W2Ge3 (C2/m)

W2Ge3 was built from W2As3 (C2/m) by replacing As by Ge.

How was it computed?
Structure relaxed by r2SCAN in the program VASP. Relaxed separately: PBEsol (VASP) and the machine-learned potential PET-OMAD-S.

Computing times, on virtual CPUs of a shared Intel Xeon server
Method | k-points | One run
r2SCAN (VASP) | 10×10×10 | 7.3 min on 16 CPUs
PBEsol (VASP) | 10×10×10 | 2.8 min on 16 CPUs
PET-OMAD-S | n/a | under 1 s on 1 CPU
One run is the wall time to compute the 10-atom cell from scratch, at fixed geometry with those k-points, plus any analysis of its bands, orbitals and charges, which differs between methods.

The density of states is a broadened average over interpolated bands, and can be 20% or more from the value at the Fermi level itself.

Where are the atoms?
The crystal is monoclinic (C2/m). Its primitive cell in JSON:
{"lattice_angstrom": [[0.0, -3.2096, 0.0], [-6.5675, 1.6048, -0.1122], [-1.3006, 1.6048, -8.1045]], "species": ["Ge", "Ge", "Ge", "Ge", "Ge", "Ge", "W", "W", "W", "W"], "fractional": [[0.9352, 0.6564, 0.2139], [0.0648, 0.3436, 0.7861], [0.6107, 0.6675, 0.5539], [0.3893, 0.3325, 0.4461], [0.6007, 0.0751, 0.1262], [0.3993, 0.9249, 0.8738], [0.8302, 0.0396, 0.6208], [0.1698, 0.9604, 0.3792], [0.7468, 0.6071, 0.8865], [0.2532, 0.3929, 0.1135]]}

What does the calculation predict?
Method | Formation energy (eV/atom) | Volume per atom (Å³) | Bulk modulus (GPa) | Density of states at E_F (states/eV per atom)
r2SCAN | 0.281 | 17.04 | n/a | 0.38
PBEsol | 0.175 | 16.76 | n/a | 0.45
PET-OMAD-S | 0.175 | 16.70 | 154 | n/a

It has no band gap in r2SCAN, and the states at the Fermi level are mainly W d and Ge p.

What is known of its stability?
At 0 K, PET-OMAD-S finds no imaginary vibration in a supercell of 80 atoms. In r2SCAN it is unstable against its elements.